Relaxed structures: Y2CoNiB2N2

In Y2CoNiB2N2, every Co atom was replaced by Zn or Ir. Each began in the structure of Y2CoNiB2N2, and the atoms and the lattice relaxed within its symmetry.

Y2CoNiB2N2 (P-4m2), relaxed in TPSS (VASP):
{"group": "P-4m2", "cell": {"a": 3.476, "c": 7.453}, "sites": [["B", "2g", 0, 0.5, 0.8464], ["Co", "1a", 0, 0, 0], ["N", "2g", 0, 0.5, 0.6468], ["Ni", "1b", 0.5, 0.5, 0], ["Y", "2g", 0, 0.5, 0.3308]]}

Y2ZnNiB2N2 (P-4m2), relaxed in PBEsol (our DFT code):
{"group": "P-4m2", "cell": {"a": 3.466, "c": 7.695}, "sites": [["B", "2g", 0, 0.5, 0.8258], ["N", "2g", 0, 0.5, 0.6375], ["Ni", "1b", 0.5, 0.5, 0], ["Y", "2g", 0, 0.5, 0.336], ["Zn", "1a", 0, 0, 0]]}

Y2IrNiB2N2 (P-4m2), relaxed in TPSS (VASP):
{"group": "P-4m2", "cell": {"a": 3.572, "c": 7.559}, "sites": [["B", "2g", 0, 0.5, 0.8403], ["Ir", "1a", 0, 0, 0], ["N", "2g", 0, 0.5, 0.6438], ["Ni", "1b", 0.5, 0.5, 0], ["Y", "2g", 0, 0.5, 0.3366]]}
